Relaxed structures: Mg2CdHgTe4

Biaxial strain was applied to Mg2CdHgTe4 in the (0001) plane. Positive strain is tensile. Indices refer to the conventional cell of the ordered crystal (P3m1). The atoms and the rest of the lattice relaxed, so that the only stress is the imposed one.

Mg2CdHgTe4 (P3m1), relaxed in WC (GPAW):
{"group": "P3m1", "cell": {"a": 4.577, "c": 14.914}, "sites": [["Cd", "1b", "1/3", "2/3", 0.0017], ["Hg", "1c", "2/3", "1/3", 0.7499], ["Mg", "1b", "1/3", "2/3", 0.497], ["Mg", "1c", "2/3", "1/3", 0.2499], ["Te", "1b", "1/3", "2/3", 0.1902], ["Te", "1b", "1/3", "2/3", 0.6848], ["Te", "1c", "2/3", "1/3", 0.4372], ["Te", "1c", "2/3", "1/3", 0.9391]]}

Mg2CdHgTe4 (P3m1), -2% biaxial strain in the (0001) plane, relaxed in HSE06 (our DFT code):
{"group": "P3m1", "cell": {"a": 4.518, "c": 15.265}, "sites": [["Cd", "1b", "1/3", "2/3", 0.0039], ["Hg", "1c", "2/3", "1/3", 0.7511], ["Mg", "1b", "1/3", "2/3", 0.4986], ["Mg", "1c", "2/3", "1/3", 0.2523], ["Te", "1b", "1/3", "2/3", 0.1897], ["Te", "1b", "1/3", "2/3", 0.6825], ["Te", "1c", "2/3", "1/3", 0.4357], ["Te", "1c", "2/3", "1/3", 0.9361]]}

Mg2CdHgTe4 (P3m1), -2% biaxial strain in the (0001) plane, relaxed in PBEsol (our DFT code):
{"group": "P3m1", "cell": {"a": 4.487, "c": 15.179}, "sites": [["Cd", "1b", "1/3", "2/3", 0.0034], ["Hg", "1c", "2/3", "1/3", 0.7521], ["Mg", "1b", "1/3", "2/3", 0.4993], ["Mg", "1c", "2/3", "1/3", 0.2517], ["Te", "1b", "1/3", "2/3", 0.1882], ["Te", "1b", "1/3", "2/3", 0.6835], ["Te", "1c", "2/3", "1/3", 0.4354], ["Te", "1c", "2/3", "1/3", 0.9366]]}

Mg2CdHgTe4 (P3m1), -2% biaxial strain in the (0001) plane, relaxed in r2SCAN (our DFT code):
{"group": "P3m1", "cell": {"a": 4.518, "c": 15.283}, "sites": [["Cd", "1b", "1/3", "2/3", 0.0042], ["Hg", "1c", "2/3", "1/3", 0.7516], ["Mg", "1b", "1/3", "2/3", 0.4984], ["Mg", "1c", "2/3", "1/3", 0.2522], ["Te", "1b", "1/3", "2/3", 0.1897], ["Te", "1b", "1/3", "2/3", 0.6819], ["Te", "1c", "2/3", "1/3", 0.4355], ["Te", "1c", "2/3", "1/3", 0.9365]]}

Mg2CdHgTe4 (P3m1), -2% biaxial strain in the (0001) plane, relaxed in WC (GPAW):
{"group": "P3m1", "cell": {"a": 4.485, "c": 15.171}, "sites": [["Cd", "1b", "1/3", "2/3", 0.0035], ["Hg", "1c", "2/3", "1/3", 0.7525], ["Mg", "1b", "1/3", "2/3", 0.4992], ["Mg", "1c", "2/3", "1/3", 0.2514], ["Te", "1b", "1/3", "2/3", 0.1878], ["Te", "1b", "1/3", "2/3", 0.6833], ["Te", "1c", "2/3", "1/3", 0.4351], ["Te", "1c", "2/3", "1/3", 0.9372]]}

Mg2CdHgTe4 (P3m1), -1% biaxial strain in the (0001) plane, relaxed in HSE06 (our DFT code):
{"group": "P3m1", "cell": {"a": 4.564, "c": 15.146}, "sites": [["Cd", "1b", "1/3", "2/3", 0.003], ["Hg", "1c", "2/3", "1/3", 0.7499], ["Mg", "1b", "1/3", "2/3", 0.4977], ["Mg", "1c", "2/3", "1/3", 0.2516], ["Te", "1b", "1/3", "2/3", 0.1908], ["Te", "1b", "1/3", "2/3", 0.6833], ["Te", "1c", "2/3", "1/3", 0.4367], ["Te", "1c", "2/3", "1/3", 0.9371]]}

Mg2CdHgTe4 (P3m1), -1% biaxial strain in the (0001) plane, relaxed in PBEsol (our DFT code):
{"group": "P3m1", "cell": {"a": 4.533, "c": 15.05}, "sites": [["Cd", "1b", "1/3", "2/3", 0.0025], ["Hg", "1c", "2/3", "1/3", 0.7508], ["Mg", "1b", "1/3", "2/3", 0.4982], ["Mg", "1c", "2/3", "1/3", 0.2509], ["Te", "1b", "1/3", "2/3", 0.1893], ["Te", "1b", "1/3", "2/3", 0.6843], ["Te", "1c", "2/3", "1/3", 0.4364], ["Te", "1c", "2/3", "1/3", 0.9375]]}

Mg2CdHgTe4 (P3m1), -1% biaxial strain in the (0001) plane, relaxed in r2SCAN (our DFT code):
{"group": "P3m1", "cell": {"a": 4.564, "c": 15.163}, "sites": [["Cd", "1b", "1/3", "2/3", 0.0033], ["Hg", "1c", "2/3", "1/3", 0.7504], ["Mg", "1b", "1/3", "2/3", 0.4975], ["Mg", "1c", "2/3", "1/3", 0.2515], ["Te", "1b", "1/3", "2/3", 0.1907], ["Te", "1b", "1/3", "2/3", 0.6828], ["Te", "1c", "2/3", "1/3", 0.4365], ["Te", "1c", "2/3", "1/3", 0.9374]]}

Mg2CdHgTe4 (P3m1), -1% biaxial strain in the (0001) plane, relaxed in WC (GPAW):
{"group": "P3m1", "cell": {"a": 4.531, "c": 15.042}, "sites": [["Cd", "1b", "1/3", "2/3", 0.0026], ["Hg", "1c", "2/3", "1/3", 0.7512], ["Mg", "1b", "1/3", "2/3", 0.4981], ["Mg", "1c", "2/3", "1/3", 0.2507], ["Te", "1b", "1/3", "2/3", 0.189], ["Te", "1b", "1/3", "2/3", 0.6841], ["Te", "1c", "2/3", "1/3", 0.4362], ["Te", "1c", "2/3", "1/3", 0.9382]]}

Mg2CdHgTe4 (P3m1), +1% biaxial strain in the (0001) plane, relaxed in HSE06 (our DFT code):
{"group": "P3m1", "cell": {"a": 4.656, "c": 14.915}, "sites": [["Cd", "1b", "1/3", "2/3", 0.0014], ["Hg", "1c", "2/3", "1/3", 0.7477], ["Mg", "1b", "1/3", "2/3", 0.4958], ["Mg", "1c", "2/3", "1/3", 0.2502], ["Te", "1b", "1/3", "2/3", 0.1928], ["Te", "1b", "1/3", "2/3", 0.6847], ["Te", "1c", "2/3", "1/3", 0.4384], ["Te", "1c", "2/3", "1/3", 0.9389]]}

Mg2CdHgTe4 (P3m1), +1% biaxial strain in the (0001) plane, relaxed in PBEsol (our DFT code):
{"group": "P3m1", "cell": {"a": 4.625, "c": 14.798}, "sites": [["Cd", "1b", "1/3", "2/3", 0.0009], ["Hg", "1c", "2/3", "1/3", 0.7484], ["Mg", "1b", "1/3", "2/3", 0.4961], ["Mg", "1c", "2/3", "1/3", 0.2494], ["Te", "1b", "1/3", "2/3", 0.1917], ["Te", "1b", "1/3", "2/3", 0.6858], ["Te", "1c", "2/3", "1/3", 0.4384], ["Te", "1c", "2/3", "1/3", 0.9395]]}

Mg2CdHgTe4 (P3m1), +1% biaxial strain in the (0001) plane, relaxed in r2SCAN (our DFT code):
{"group": "P3m1", "cell": {"a": 4.656, "c": 14.93}, "sites": [["Cd", "1b", "1/3", "2/3", 0.0016], ["Hg", "1c", "2/3", "1/3", 0.7481], ["Mg", "1b", "1/3", "2/3", 0.4956], ["Mg", "1c", "2/3", "1/3", 0.2501], ["Te", "1b", "1/3", "2/3", 0.1927], ["Te", "1b", "1/3", "2/3", 0.6843], ["Te", "1c", "2/3", "1/3", 0.4383], ["Te", "1c", "2/3", "1/3", 0.9393]]}

Mg2CdHgTe4 (P3m1), +1% biaxial strain in the (0001) plane, relaxed in WC (GPAW):
{"group": "P3m1", "cell": {"a": 4.622, "c": 14.787}, "sites": [["Cd", "1b", "1/3", "2/3", 0.0009], ["Hg", "1c", "2/3", "1/3", 0.7487], ["Mg", "1b", "1/3", "2/3", 0.4959], ["Mg", "1c", "2/3", "1/3", 0.2491], ["Te", "1b", "1/3", "2/3", 0.1914], ["Te", "1b", "1/3", "2/3", 0.6856], ["Te", "1c", "2/3", "1/3", 0.4382], ["Te", "1c", "2/3", "1/3", 0.9401]]}

Mg2CdHgTe4 (P3m1), +2% biaxial strain in the (0001) plane, relaxed in HSE06 (our DFT code):
{"group": "P3m1", "cell": {"a": 4.703, "c": 14.803}, "sites": [["Cd", "1b", "1/3", "2/3", 0.0007], ["Hg", "1c", "2/3", "1/3", 0.7467], ["Mg", "1b", "1/3", "2/3", 0.4948], ["Mg", "1c", "2/3", "1/3", 0.2495], ["Te", "1b", "1/3", "2/3", 0.1938], ["Te", "1b", "1/3", "2/3", 0.6854], ["Te", "1c", "2/3", "1/3", 0.4392], ["Te", "1c", "2/3", "1/3", 0.9398]]}

Mg2CdHgTe4 (P3m1), +2% biaxial strain in the (0001) plane, relaxed in PBEsol (our DFT code):
{"group": "P3m1", "cell": {"a": 4.671, "c": 14.674}, "sites": [["Cd", "1b", "1/3", "2/3", 0.0002], ["Hg", "1c", "2/3", "1/3", 0.7472], ["Mg", "1b", "1/3", "2/3", 0.4949], ["Mg", "1c", "2/3", "1/3", 0.2486], ["Te", "1b", "1/3", "2/3", 0.1929], ["Te", "1b", "1/3", "2/3", 0.6864], ["Te", "1c", "2/3", "1/3", 0.4393], ["Te", "1c", "2/3", "1/3", 0.9405]]}

Mg2CdHgTe4 (P3m1), +2% biaxial strain in the (0001) plane, relaxed in r2SCAN (our DFT code):
{"group": "P3m1", "cell": {"a": 4.702, "c": 14.816}, "sites": [["Cd", "1b", "1/3", "2/3", 0.0008], ["Hg", "1c", "2/3", "1/3", 0.747], ["Mg", "1b", "1/3", "2/3", 0.4947], ["Mg", "1c", "2/3", "1/3", 0.2494], ["Te", "1b", "1/3", "2/3", 0.1937], ["Te", "1b", "1/3", "2/3", 0.685], ["Te", "1c", "2/3", "1/3", 0.4392], ["Te", "1c", "2/3", "1/3", 0.9402]]}

Mg2CdHgTe4 (P3m1), +2% biaxial strain in the (0001) plane, relaxed in WC (GPAW):
{"group": "P3m1", "cell": {"a": 4.668, "c": 14.661}, "sites": [["Cd", "1b", "1/3", "2/3", 0.0002], ["Hg", "1c", "2/3", "1/3", 0.7475], ["Mg", "1b", "1/3", "2/3", 0.4947], ["Mg", "1c", "2/3", "1/3", 0.2484], ["Te", "1b", "1/3", "2/3", 0.1927], ["Te", "1b", "1/3", "2/3", 0.6863], ["Te", "1c", "2/3", "1/3", 0.4392], ["Te", "1c", "2/3", "1/3", 0.9411]]}

Mg2CdHgTe4 (P3m1), +2% biaxial strain in the (0001) plane, other dimensions held, relaxed in HSE06 (our DFT code):
{"group": "P3m1", "cell": {"a": 4.703, "c": 15.029}, "sites": [["Cd", "1b", "1/3", "2/3", 0.0011], ["Hg", "1c", "2/3", "1/3", 0.7477], ["Mg", "1b", "1/3", "2/3", 0.496], ["Mg", "1c", "2/3", "1/3", 0.2501], ["Te", "1b", "1/3", "2/3", 0.1925], ["Te", "1b", "1/3", "2/3", 0.6851], ["Te", "1c", "2/3", "1/3", 0.4385], ["Te", "1c", "2/3", "1/3", 0.9389]]}

Mg2CdHgTe4 (P3m1), +2% biaxial strain in the (0001) plane, other dimensions held, relaxed in PBEsol (our DFT code):
{"group": "P3m1", "cell": {"a": 4.671, "c": 14.923}, "sites": [["Cd", "1b", "1/3", "2/3", 0.0006], ["Hg", "1c", "2/3", "1/3", 0.7484], ["Mg", "1b", "1/3", "2/3", 0.4964], ["Mg", "1c", "2/3", "1/3", 0.2493], ["Te", "1b", "1/3", "2/3", 0.1913], ["Te", "1b", "1/3", "2/3", 0.6862], ["Te", "1c", "2/3", "1/3", 0.4384], ["Te", "1c", "2/3", "1/3", 0.9395]]}

Mg2CdHgTe4 (P3m1), +2% biaxial strain in the (0001) plane, other dimensions held, relaxed in r2SCAN (our DFT code):
{"group": "P3m1", "cell": {"a": 4.702, "c": 15.046}, "sites": [["Cd", "1b", "1/3", "2/3", 0.0013], ["Hg", "1c", "2/3", "1/3", 0.7481], ["Mg", "1b", "1/3", "2/3", 0.4958], ["Mg", "1c", "2/3", "1/3", 0.25], ["Te", "1b", "1/3", "2/3", 0.1925], ["Te", "1b", "1/3", "2/3", 0.6847], ["Te", "1c", "2/3", "1/3", 0.4383], ["Te", "1c", "2/3", "1/3", 0.9393]]}

Mg2CdHgTe4 (P3m1), +2% biaxial strain in the (0001) plane, other dimensions held, relaxed in WC (GPAW):
{"group": "P3m1", "cell": {"a": 4.668, "c": 14.914}, "sites": [["Cd", "1b", "1/3", "2/3", 0.0007], ["Hg", "1c", "2/3", "1/3", 0.7487], ["Mg", "1b", "1/3", "2/3", 0.4962], ["Mg", "1c", "2/3", "1/3", 0.249], ["Te", "1b", "1/3", "2/3", 0.191], ["Te", "1b", "1/3", "2/3", 0.6861], ["Te", "1c", "2/3", "1/3", 0.4382], ["Te", "1c", "2/3", "1/3", 0.9401]]}
